Relaxed structures: UAsTe

Biaxial strain was applied to UAsTe in the (001) plane. Positive strain is tensile. The atoms and the rest of the lattice relaxed, so that the only stress is the imposed one.

UAsTe (P4/nmm), spin-polarized, relaxed in PBEsol (our DFT code):
{"group": "P4/nmm", "origin": 2, "cell": {"a": 4.072, "c": 8.653}, "sites": [["As", "2a", 0.25, 0.75, 0], ["Te", "2c", 0.25, 0.25, 0.6296], ["U", "2c", 0.25, 0.25, 0.2479]]}

UAsTe (P4/nmm), spin-polarized, relaxed in AM05 (VASP):
{"group": "P4/nmm", "origin": 2, "cell": {"a": 4.066, "c": 8.585}, "sites": [["As", "2a", 0.25, 0.75, 0], ["Te", "2c", 0.25, 0.25, 0.6303], ["U", "2c", 0.25, 0.25, 0.2476]]}

UAsTe (P4/nmm), spin-polarized, relaxed in r2SCAN (our DFT code):
{"group": "P4/nmm", "origin": 2, "cell": {"a": 4.15, "c": 9.138}, "sites": [["As", "2a", 0.25, 0.75, 0], ["Te", "2c", 0.25, 0.25, 0.6273], ["U", "2c", 0.25, 0.25, 0.2468]]}

UAsTe (P4/nmm), spin-polarized, relaxed in MS0 (VASP):
{"group": "P4/nmm", "origin": 2, "cell": {"a": 4.075, "c": 8.977}, "sites": [["As", "2a", 0.25, 0.75, 0], ["Te", "2c", 0.25, 0.25, 0.6242], ["U", "2c", 0.25, 0.25, 0.2467]]}

UAsTe (P4/nmm), spin-polarized, relaxed in HISS (our DFT code):
{"group": "P4/nmm", "origin": 2, "cell": {"a": 4.18, "c": 8.755}, "sites": [["As", "2a", 0.25, 0.75, 0], ["Te", "2c", 0.25, 0.25, 0.6279], ["U", "2c", 0.25, 0.25, 0.2409]]}

UAsTe (P4/nmm), spin-polarized, relaxed in HSE06 (our DFT code) (doubtful: the cells may be in different spin or electronic states, so their differences needn't come from the stated change):
{"group": "P4/nmm", "origin": 2, "cell": {"a": 4.11, "c": 9.231}, "sites": [["As", "2a", 0.25, 0.75, 0], ["Te", "2c", 0.25, 0.25, 0.6233], ["U", "2c", 0.25, 0.25, 0.2489]]}

UAsTe (P4/nmm), +1.5% biaxial strain in the (001) plane, spin-polarized, relaxed in PBEsol (our DFT code):
{"group": "P4/nmm", "origin": 2, "cell": {"a": 4.133, "c": 8.479}, "sites": [["As", "2a", 0.25, 0.75, 0], ["Te", "2c", 0.25, 0.25, 0.6323], ["U", "2c", 0.25, 0.25, 0.2482]]}

UAsTe (P4/nmm), +1.5% biaxial strain in the (001) plane, spin-polarized, relaxed in AM05 (VASP):
{"group": "P4/nmm", "origin": 2, "cell": {"a": 4.127, "c": 8.416}, "sites": [["As", "2a", 0.25, 0.75, 0], ["Te", "2c", 0.25, 0.25, 0.633], ["U", "2c", 0.25, 0.25, 0.2479]]}

UAsTe (P4/nmm), +1.5% biaxial strain in the (001) plane, spin-polarized, relaxed in r2SCAN (our DFT code):
{"group": "P4/nmm", "origin": 2, "cell": {"a": 4.213, "c": 9.0}, "sites": [["As", "2a", 0.25, 0.75, 0], ["Te", "2c", 0.25, 0.25, 0.6283], ["U", "2c", 0.25, 0.25, 0.249]]}

UAsTe (P4/nmm), +1.5% biaxial strain in the (001) plane, spin-polarized, relaxed in MS0 (VASP):
{"group": "P4/nmm", "origin": 2, "cell": {"a": 4.137, "c": 8.847}, "sites": [["As", "2a", 0.25, 0.75, 0], ["Te", "2c", 0.25, 0.25, 0.6256], ["U", "2c", 0.25, 0.25, 0.2478]]}

UAsTe (P4/nmm), +1.5% biaxial strain in the (001) plane, spin-polarized, relaxed in HISS (our DFT code):
{"group": "P4/nmm", "origin": 2, "cell": {"a": 4.243, "c": 8.636}, "sites": [["As", "2a", 0.25, 0.75, 0], ["Te", "2c", 0.25, 0.25, 0.6284], ["U", "2c", 0.25, 0.25, 0.2415]]}

UAsTe (P4/nmm), +1.5% biaxial strain in the (001) plane, spin-polarized, relaxed in HSE06 (our DFT code):
{"group": "P4/nmm", "origin": 2, "cell": {"a": 4.227, "c": 8.653}, "sites": [["As", "2a", 0.25, 0.75, 0], ["Te", "2c", 0.25, 0.25, 0.6284], ["U", "2c", 0.25, 0.25, 0.2433]]}

UAsTe (P4/nmm), +3% biaxial strain in the (001) plane, spin-polarized, relaxed in PBEsol (our DFT code):
{"group": "P4/nmm", "origin": 2, "cell": {"a": 4.194, "c": 8.329}, "sites": [["As", "2a", 0.25, 0.75, 0], ["Te", "2c", 0.25, 0.25, 0.6343], ["U", "2c", 0.25, 0.25, 0.2478]]}

UAsTe (P4/nmm), +3% biaxial strain in the (001) plane, spin-polarized, relaxed in AM05 (VASP):
{"group": "P4/nmm", "origin": 2, "cell": {"a": 4.188, "c": 8.293}, "sites": [["As", "2a", 0.25, 0.75, 0], ["Te", "2c", 0.25, 0.25, 0.6349], ["U", "2c", 0.25, 0.25, 0.2481]]}

UAsTe (P4/nmm), +3% biaxial strain in the (001) plane, spin-polarized, relaxed in r2SCAN (our DFT code):
{"group": "P4/nmm", "origin": 2, "cell": {"a": 4.275, "c": 8.891}, "sites": [["As", "2a", 0.25, 0.75, 0], ["Te", "2c", 0.25, 0.25, 0.6295], ["U", "2c", 0.25, 0.25, 0.2504]]}

UAsTe (P4/nmm), +3% biaxial strain in the (001) plane, spin-polarized, relaxed in MS0 (VASP):
{"group": "P4/nmm", "origin": 2, "cell": {"a": 4.198, "c": 8.735}, "sites": [["As", "2a", 0.25, 0.75, 0], ["Te", "2c", 0.25, 0.25, 0.6274], ["U", "2c", 0.25, 0.25, 0.2482]]}

UAsTe (P4/nmm), +3% biaxial strain in the (001) plane, spin-polarized, relaxed in HISS (our DFT code) (doubtful: the run may have ended in a false, metastable or unconverged electronic or spin state):
{"group": "P4/nmm", "origin": 2, "cell": {"a": 4.305, "c": 8.561}, "sites": [["As", "2a", 0.25, 0.75, 0], ["Te", "2c", 0.25, 0.25, 0.6245], ["U", "2c", 0.25, 0.25, 0.2403]]}

UAsTe (P4/nmm), +3% biaxial strain in the (001) plane, spin-polarized, relaxed in HSE06 (our DFT code):
{"group": "P4/nmm", "origin": 2, "cell": {"a": 4.29, "c": 8.548}, "sites": [["As", "2a", 0.25, 0.75, 0], ["Te", "2c", 0.25, 0.25, 0.6293], ["U", "2c", 0.25, 0.25, 0.2436]]}

UAsTe (P4/nmm), +4.5% biaxial strain in the (001) plane, spin-polarized, relaxed in PBEsol (our DFT code):
{"group": "P4/nmm", "origin": 2, "cell": {"a": 4.255, "c": 8.214}, "sites": [["As", "2a", 0.25, 0.75, 0], ["Te", "2c", 0.25, 0.25, 0.6357], ["U", "2c", 0.25, 0.25, 0.2476]]}

UAsTe (P4/nmm), +4.5% biaxial strain in the (001) plane, spin-polarized, relaxed in AM05 (VASP):
{"group": "P4/nmm", "origin": 2, "cell": {"a": 4.249, "c": 8.193}, "sites": [["As", "2a", 0.25, 0.75, 0], ["Te", "2c", 0.25, 0.25, 0.6362], ["U", "2c", 0.25, 0.25, 0.2478]]}

UAsTe (P4/nmm), +4.5% biaxial strain in the (001) plane, spin-polarized, relaxed in r2SCAN (our DFT code):
{"group": "P4/nmm", "origin": 2, "cell": {"a": 4.337, "c": 8.796}, "sites": [["As", "2a", 0.25, 0.75, 0], ["Te", "2c", 0.25, 0.25, 0.6308], ["U", "2c", 0.25, 0.25, 0.2515]]}

UAsTe (P4/nmm), +4.5% biaxial strain in the (001) plane, spin-polarized, relaxed in MS0 (VASP):
{"group": "P4/nmm", "origin": 2, "cell": {"a": 4.26, "c": 8.643}, "sites": [["As", "2a", 0.25, 0.75, 0], ["Te", "2c", 0.25, 0.25, 0.6289], ["U", "2c", 0.25, 0.25, 0.2486]]}

UAsTe (P4/nmm), +4.5% biaxial strain in the (001) plane, spin-polarized, relaxed in HISS (our DFT code) (doubtful: the run may have ended in a false, metastable or unconverged electronic or spin state):
{"group": "P4/nmm", "origin": 2, "cell": {"a": 4.368, "c": 8.469}, "sites": [["As", "2a", 0.25, 0.75, 0], ["Te", "2c", 0.25, 0.25, 0.6252], ["U", "2c", 0.25, 0.25, 0.2395]]}

UAsTe (P4/nmm), +4.5% biaxial strain in the (001) plane, other dimensions held, spin-polarized, relaxed in PBEsol (our DFT code):
{"group": "P4/nmm", "origin": 2, "cell": {"a": 4.255, "c": 8.653}, "sites": [["As", "2a", 0.25, 0.75, 0], ["Te", "2c", 0.25, 0.25, 0.6342], ["U", "2c", 0.25, 0.25, 0.2455]]}

UAsTe (P4/nmm), +4.5% biaxial strain in the (001) plane, other dimensions held, spin-polarized, relaxed in AM05 (VASP):
{"group": "P4/nmm", "origin": 2, "cell": {"a": 4.249, "c": 8.584}, "sites": [["As", "2a", 0.25, 0.75, 0], ["Te", "2c", 0.25, 0.25, 0.6347], ["U", "2c", 0.25, 0.25, 0.244]]}

UAsTe (P4/nmm), +4.5% biaxial strain in the (001) plane, other dimensions held, spin-polarized, relaxed in r2SCAN (our DFT code):
{"group": "P4/nmm", "origin": 2, "cell": {"a": 4.337, "c": 9.135}, "sites": [["As", "2a", 0.25, 0.75, 0], ["Te", "2c", 0.25, 0.25, 0.6311], ["U", "2c", 0.25, 0.25, 0.2485]]}

UAsTe (P4/nmm), +4.5% biaxial strain in the (001) plane, other dimensions held, spin-polarized, relaxed in MS0 (VASP):
{"group": "P4/nmm", "origin": 2, "cell": {"a": 4.26, "c": 8.974}, "sites": [["As", "2a", 0.25, 0.75, 0], ["Te", "2c", 0.25, 0.25, 0.6282], ["U", "2c", 0.25, 0.25, 0.2476]]}

UAsTe (P4/nmm), +4.5% biaxial strain in the (001) plane, other dimensions held, spin-polarized, relaxed in HISS (our DFT code):
{"group": "P4/nmm", "origin": 2, "cell": {"a": 4.368, "c": 8.755}, "sites": [["As", "2a", 0.25, 0.75, 0], ["Te", "2c", 0.25, 0.25, 0.6305], ["U", "2c", 0.25, 0.25, 0.238]]}

UAsTe (P4/nmm), +4.5% biaxial strain in the (001) plane, other dimensions held, spin-polarized, relaxed in HSE06 (our DFT code):
{"group": "P4/nmm", "origin": 2, "cell": {"a": 4.352, "c": 8.764}, "sites": [["As", "2a", 0.25, 0.75, 0], ["Te", "2c", 0.25, 0.25, 0.6295], ["U", "2c", 0.25, 0.25, 0.2511]]}
